Relaxed structures: PdO

The crystal structure of PdO was changed from P42/mmc to zinc blende, wurtzite or rocksalt. The composition was held, and the atoms and the lattice relaxed within each structure's symmetry.

PdO (F-43m), unstable to distortion according to a learned potential, relaxed in r2SCAN (VASP):
{"group": "F-43m", "cell": {"a": 4.832}, "sites": [["O", "4d", 0.25, 0.25, 0.75], ["Pd", "4a", 0, 0, 0]]}

PdO (F-43m), unstable to distortion according to a learned potential, relaxed in PBEsol (VASP):
{"group": "F-43m", "cell": {"a": 4.792}, "sites": [["O", "4d", 0.25, 0.25, 0.75], ["Pd", "4a", 0, 0, 0]]}

PdO (F-43m), unstable to distortion according to a learned potential, relaxed in PBE (GPAW):
{"group": "F-43m", "cell": {"a": 4.894}, "sites": [["O", "4d", 0.25, 0.25, 0.75], ["Pd", "4a", 0, 0, 0]]}

PdO (P63mc), unstable to distortion according to a learned potential, relaxed in r2SCAN (VASP):
{"group": "P6_3mc", "cell": {"a": 2.94, "c": 6.578}, "sites": [["O", "2b", "1/3", "2/3", 0.3367], ["Pd", "2b", "1/3", "2/3", 0.0393]]}

PdO (P63mc), unstable to distortion according to a learned potential, relaxed in PBEsol (VASP):
{"group": "P6_3mc", "cell": {"a": 2.893, "c": 6.586}, "sites": [["O", "2b", "1/3", "2/3", 0.3354], ["Pd", "2b", "1/3", "2/3", 0.0406]]}

PdO (P63mc), unstable to distortion according to a learned potential, relaxed in PBE (GPAW):
{"group": "P6_3mc", "cell": {"a": 2.978, "c": 6.649}, "sites": [["O", "2b", "1/3", "2/3", 0.3369], ["Pd", "2b", "1/3", "2/3", 0.0391]]}

PdO (Fm-3m), unstable to distortion according to a learned potential, relaxed in r2SCAN (VASP):
{"group": "Fm-3m", "cell": {"a": 4.492}, "sites": [["O", "4b", 0, 0, 0.5], ["Pd", "4a", 0, 0, 0]]}

PdO (Fm-3m), unstable to distortion according to a learned potential, relaxed in PBEsol (VASP):
{"group": "Fm-3m", "cell": {"a": 4.457}, "sites": [["O", "4b", 0, 0, 0.5], ["Pd", "4a", 0, 0, 0]]}

PdO (Fm-3m), unstable to distortion according to a learned potential, relaxed in PBE (GPAW):
{"group": "Fm-3m", "cell": {"a": 4.544}, "sites": [["O", "4b", 0, 0, 0.5], ["Pd", "4a", 0, 0, 0]]}
